Relaxed structures: PtPd2Cu

In PtPd2Cu, every Pd atom was replaced by Zn, Ag or Au. Each began in the structure of PtPd2Cu, and the atoms and the lattice relaxed within its symmetry.

PtPd2Cu (Cmmm), relaxed in PBEsol (our DFT code):
{"group": "Cmmm", "cell": {"a": 5.366, "b": 7.667, "c": 2.714}, "sites": [["Cu", "2d", 0, 0, 0.5], ["Pd", "4e", 0.25, 0.25, 0], ["Pt", "2c", 0, 0.5, 0.5]]}

PtPd2Cu (Cmmm), relaxed in LDA (VASP):
{"group": "Cmmm", "cell": {"a": 5.321, "b": 7.615, "c": 2.696}, "sites": [["Cu", "2d", 0, 0, 0.5], ["Pd", "4e", 0.25, 0.25, 0], ["Pt", "2c", 0, 0.5, 0.5]]}

PtPd2Cu (Cmmm), relaxed in MS2 (VASP):
{"group": "Cmmm", "cell": {"a": 5.334, "b": 7.685, "c": 2.708}, "sites": [["Cu", "2d", 0, 0, 0.5], ["Pd", "4e", 0.25, 0.25, 0], ["Pt", "2c", 0, 0.5, 0.5]]}

PtPd2Cu (Cmmm), relaxed in MS-PBEl (VASP):
{"group": "Cmmm", "cell": {"a": 5.364, "b": 7.695, "c": 2.712}, "sites": [["Cu", "2d", 0, 0, 0.5], ["Pd", "4e", 0.25, 0.25, 0], ["Pt", "2c", 0, 0.5, 0.5]]}

PtPd2Cu (Cmmm), relaxed in HSE06 (our DFT code):
{"group": "Cmmm", "cell": {"a": 5.409, "b": 7.71, "c": 2.74}, "sites": [["Cu", "2d", 0, 0, 0.5], ["Pd", "4e", 0.25, 0.25, 0], ["Pt", "2c", 0, 0.5, 0.5]]}

PtPd2Cu (Cmmm), relaxed in HISS (our DFT code):
{"group": "Cmmm", "cell": {"a": 5.446, "b": 7.602, "c": 2.751}, "sites": [["Cu", "2d", 0, 0, 0.5], ["Pd", "4e", 0.25, 0.25, 0], ["Pt", "2c", 0, 0.5, 0.5]]}

PtZn2Cu (Cmmm), relaxed in PBEsol (our DFT code):
{"group": "Cmmm", "cell": {"a": 5.327, "b": 7.234, "c": 2.762}, "sites": [["Cu", "2d", 0, 0, 0.5], ["Pt", "2c", 0, 0.5, 0.5], ["Zn", "4e", 0.25, 0.25, 0]]}

PtZn2Cu (Cmmm), relaxed in LDA (VASP):
{"group": "Cmmm", "cell": {"a": 5.278, "b": 7.179, "c": 2.744}, "sites": [["Cu", "2d", 0, 0, 0.5], ["Pt", "2c", 0, 0.5, 0.5], ["Zn", "4e", 0.25, 0.25, 0]]}

PtZn2Cu (Cmmm), relaxed in MS2 (VASP):
{"group": "Cmmm", "cell": {"a": 5.294, "b": 7.244, "c": 2.754}, "sites": [["Cu", "2d", 0, 0, 0.5], ["Pt", "2c", 0, 0.5, 0.5], ["Zn", "4e", 0.25, 0.25, 0]]}

PtZn2Cu (Cmmm), relaxed in MS-PBEl (VASP):
{"group": "Cmmm", "cell": {"a": 5.324, "b": 7.299, "c": 2.765}, "sites": [["Cu", "2d", 0, 0, 0.5], ["Pt", "2c", 0, 0.5, 0.5], ["Zn", "4e", 0.25, 0.25, 0]]}

PtZn2Cu (Cmmm), relaxed in HSE06 (our DFT code):
{"group": "Cmmm", "cell": {"a": 5.487, "b": 7.172, "c": 2.808}, "sites": [["Cu", "2d", 0, 0, 0.5], ["Pt", "2c", 0, 0.5, 0.5], ["Zn", "4e", 0.25, 0.25, 0]]}

PtZn2Cu (Cmmm), relaxed in HISS (our DFT code):
{"group": "Cmmm", "cell": {"a": 5.481, "b": 7.116, "c": 2.803}, "sites": [["Cu", "2d", 0, 0, 0.5], ["Pt", "2c", 0, 0.5, 0.5], ["Zn", "4e", 0.25, 0.25, 0]]}

PtAg2Cu (Cmmm), relaxed in PBEsol (our DFT code):
{"group": "Cmmm", "cell": {"a": 5.445, "b": 7.858, "c": 2.803}, "sites": [["Ag", "4e", 0.25, 0.25, 0], ["Cu", "2d", 0, 0, 0.5], ["Pt", "2c", 0, 0.5, 0.5]]}

PtAg2Cu (Cmmm), relaxed in LDA (VASP):
{"group": "Cmmm", "cell": {"a": 5.394, "b": 7.778, "c": 2.782}, "sites": [["Ag", "4e", 0.25, 0.25, 0], ["Cu", "2d", 0, 0, 0.5], ["Pt", "2c", 0, 0.5, 0.5]]}

PtAg2Cu (Cmmm), relaxed in MS2 (VASP):
{"group": "Cmmm", "cell": {"a": 5.446, "b": 7.828, "c": 2.808}, "sites": [["Ag", "4e", 0.25, 0.25, 0], ["Cu", "2d", 0, 0, 0.5], ["Pt", "2c", 0, 0.5, 0.5]]}

PtAg2Cu (Cmmm), relaxed in MS-PBEl (VASP):
{"group": "Cmmm", "cell": {"a": 5.468, "b": 7.889, "c": 2.81}, "sites": [["Ag", "4e", 0.25, 0.25, 0], ["Cu", "2d", 0, 0, 0.5], ["Pt", "2c", 0, 0.5, 0.5]]}

PtAg2Cu (Cmmm), relaxed in HSE06 (our DFT code):
{"group": "Cmmm", "cell": {"a": 5.511, "b": 7.975, "c": 2.848}, "sites": [["Ag", "4e", 0.25, 0.25, 0], ["Cu", "2d", 0, 0, 0.5], ["Pt", "2c", 0, 0.5, 0.5]]}

PtAg2Cu (Cmmm), relaxed in HISS (our DFT code):
{"group": "Cmmm", "cell": {"a": 5.508, "b": 7.971, "c": 2.848}, "sites": [["Ag", "4e", 0.25, 0.25, 0], ["Cu", "2d", 0, 0, 0.5], ["Pt", "2c", 0, 0.5, 0.5]]}

PtAu2Cu (Cmmm), relaxed in PBEsol (our DFT code):
{"group": "Cmmm", "cell": {"a": 5.58, "b": 7.559, "c": 2.89}, "sites": [["Au", "4e", 0.25, 0.25, 0], ["Cu", "2d", 0, 0, 0.5], ["Pt", "2c", 0, 0.5, 0.5]]}

PtAu2Cu (Cmmm), relaxed in LDA (VASP):
{"group": "Cmmm", "cell": {"a": 5.541, "b": 7.507, "c": 2.873}, "sites": [["Au", "4e", 0.25, 0.25, 0], ["Cu", "2d", 0, 0, 0.5], ["Pt", "2c", 0, 0.5, 0.5]]}

PtAu2Cu (Cmmm), relaxed in MS2 (VASP):
{"group": "Cmmm", "cell": {"a": 5.56, "b": 7.521, "c": 2.885}, "sites": [["Au", "4e", 0.25, 0.25, 0], ["Cu", "2d", 0, 0, 0.5], ["Pt", "2c", 0, 0.5, 0.5]]}

PtAu2Cu (Cmmm), relaxed in MS-PBEl (VASP):
{"group": "Cmmm", "cell": {"a": 5.575, "b": 7.538, "c": 2.895}, "sites": [["Au", "4e", 0.25, 0.25, 0], ["Cu", "2d", 0, 0, 0.5], ["Pt", "2c", 0, 0.5, 0.5]]}

PtAu2Cu (Cmmm), relaxed in HSE06 (our DFT code):
{"group": "Cmmm", "cell": {"a": 5.633, "b": 7.57, "c": 2.945}, "sites": [["Au", "4e", 0.25, 0.25, 0], ["Cu", "2d", 0, 0, 0.5], ["Pt", "2c", 0, 0.5, 0.5]]}

PtAu2Cu (Cmmm), relaxed in HISS (our DFT code):
{"group": "Cmmm", "cell": {"a": 5.628, "b": 7.563, "c": 2.938}, "sites": [["Au", "4e", 0.25, 0.25, 0], ["Cu", "2d", 0, 0, 0.5], ["Pt", "2c", 0, 0.5, 0.5]]}

PtAg2Cu (Cmmm), held on the lattice of PtPd2Cu, relaxed in r2SCAN (our DFT code):
{"group": "Cmmm", "cell": {"a": 5.392, "b": 7.728, "c": 2.736}, "sites": [["Ag", "4e", 0.25, 0.25, 0], ["Cu", "2d", 0, 0, 0.5], ["Pt", "2c", 0, 0.5, 0.5]]}

PtAg2Cu (Cmmm), held on the lattice of PtPd2Cu, relaxed in PBEsol (our DFT code):
{"group": "Cmmm", "cell": {"a": 5.366, "b": 7.667, "c": 2.714}, "sites": [["Ag", "4e", 0.25, 0.25, 0], ["Cu", "2d", 0, 0, 0.5], ["Pt", "2c", 0, 0.5, 0.5]]}

PtAg2Cu (Cmmm), held on the lattice of PtPd2Cu, relaxed in LDA (VASP):
{"group": "Cmmm", "cell": {"a": 5.321, "b": 7.615, "c": 2.696}, "sites": [["Ag", "4e", 0.25, 0.25, 0], ["Cu", "2d", 0, 0, 0.5], ["Pt", "2c", 0, 0.5, 0.5]]}

PtAg2Cu (Cmmm), held on the lattice of PtPd2Cu, relaxed in MS2 (VASP):
{"group": "Cmmm", "cell": {"a": 5.335, "b": 7.685, "c": 2.708}, "sites": [["Ag", "4e", 0.25, 0.25, 0], ["Cu", "2d", 0, 0, 0.5], ["Pt", "2c", 0, 0.5, 0.5]]}

PtAg2Cu (Cmmm), held on the lattice of PtPd2Cu, relaxed in MS-PBEl (VASP):
{"group": "Cmmm", "cell": {"a": 5.364, "b": 7.696, "c": 2.712}, "sites": [["Ag", "4e", 0.25, 0.25, 0], ["Cu", "2d", 0, 0, 0.5], ["Pt", "2c", 0, 0.5, 0.5]]}

PtAg2Cu (Cmmm), held on the lattice of PtPd2Cu, relaxed in HSE06 (our DFT code):
{"group": "Cmmm", "cell": {"a": 5.409, "b": 7.711, "c": 2.74}, "sites": [["Ag", "4e", 0.25, 0.25, 0], ["Cu", "2d", 0, 0, 0.5], ["Pt", "2c", 0, 0.5, 0.5]]}

PtAg2Cu (Cmmm), held on the lattice of PtPd2Cu, relaxed in HISS (our DFT code):
{"group": "Cmmm", "cell": {"a": 5.446, "b": 7.602, "c": 2.751}, "sites": [["Ag", "4e", 0.25, 0.25, 0], ["Cu", "2d", 0, 0, 0.5], ["Pt", "2c", 0, 0.5, 0.5]]}
